Relaxed structures: MnPd2

A uniaxial stress strained MnPd2 along [001]. Positive strain is tensile. Indices refer to the conventional cell of the ordered crystal (Pnma). On the cubic axes of the simpler crystal in which Mn and Pd aren't told apart, [001] is of the type <110>. The atoms and the rest of the lattice relaxed, so that the only stress is the imposed one.

MnPd2 (Pnma), +0.5% uniaxial strain along [001], spin-polarized, relaxed in PBEsol (VASP):
{"group": "Pnma", "cell": {"a": 5.401, "b": 3.915, "c": 8.08}, "sites": [["Mn", "4c", 0.1364, 0.25, 0.4115], ["Pd", "4c", 0.1017, 0.25, 0.7411], ["Pd", "4c", 0.1363, 0.25, 0.079]]}

MnPd2 (Pnma), +1% uniaxial strain along [001], spin-polarized, relaxed in PBEsol (VASP):
{"group": "Pnma", "cell": {"a": 5.402, "b": 3.902, "c": 8.12}, "sites": [["Mn", "4c", 0.136, 0.25, 0.4116], ["Pd", "4c", 0.1023, 0.25, 0.7415], ["Pd", "4c", 0.1362, 0.25, 0.0789]]}

MnPd2 (Pnma), +1.5% uniaxial strain along [001], spin-polarized, relaxed in PBEsol (VASP):
{"group": "Pnma", "cell": {"a": 5.402, "b": 3.889, "c": 8.16}, "sites": [["Mn", "4c", 0.1357, 0.25, 0.9117], ["Pd", "4c", 0.1028, 0.25, 0.2417], ["Pd", "4c", 0.1361, 0.25, 0.5788]]}

MnPd2 (Pnma), +1.5% uniaxial strain along [001], other dimensions held, spin-polarized, relaxed in PBEsol (VASP):
{"group": "Pnma", "cell": {"a": 5.401, "b": 3.928, "c": 8.16}, "sites": [["Mn", "4c", 0.1369, 0.25, 0.4111], ["Pd", "4c", 0.1015, 0.25, 0.7411], ["Pd", "4c", 0.1365, 0.25, 0.0787]]}
